Crystal record: TaNb2P3 (Imm2)

The starting structure is that of NbP (I4_1md), with 1/3 of the Nb replaced by Ta in one ordered arrangement.

The geometry is from PBEsol (VASP, 450 eV cutoff) under symmetry constraints. Values from the machine-learned potential PET-OMat-S follow a separate relaxation.

Computing times, on virtual CPUs of a shared server
Method | k-points | One run
PBEsol (VASP) | 8×8×8 | 4.6 min on 6 CPUs
PET-OMat-S | n/a | under 1 s on 1 CPU
One run is the wall time to compute the 12-atom cell from scratch, at fixed geometry with those k-points, plus any analysis of its bands, orbitals and charges, which differs between methods.

The formation energy's elemental references include orthorhombic P.

Property | PBEsol | PET-OMat-S
Formation energy (eV/atom) | −1.074 | −0.964
Volume per atom (Å³) | 15.52 | 16.08
Bulk modulus (GPa) | n/a | 190

It has no band gap in PBEsol.

At 0 K, PET-OMat-S finds no imaginary vibration in a supercell of 48 atoms.

data_TaNb2P3
_symmetry_space_group_name_H-M 'Imm2'
_symmetry_Int_Tables_number 44
_cell_length_a 3.314
_cell_length_b 3.315
_cell_length_c 33.901
_cell_angle_alpha 90
_cell_angle_beta 90
_cell_angle_gamma 90
loop_
_atom_site_label
_atom_site_fract_x
_atom_site_fract_y
_atom_site_fract_z
P1 0 0 0.9724
P2 0.5 0 0.3892
P3 0 0 0.3059
P4 0 0.5 0.2225
P5 0 0 0.6391
P6 0.5 0 0.0557
Nb1 0 0.5 0.4165
Nb2 0 0 0.1667
Nb3 0 0 0.4998
Nb4 0 0.5 0.0832
Ta1 0 0 0.8335
Ta2 0.5 0 0.2502

Ta has 6 P at 2.51 to 2.53 Å; Nb has 6 P at 2.52 Å.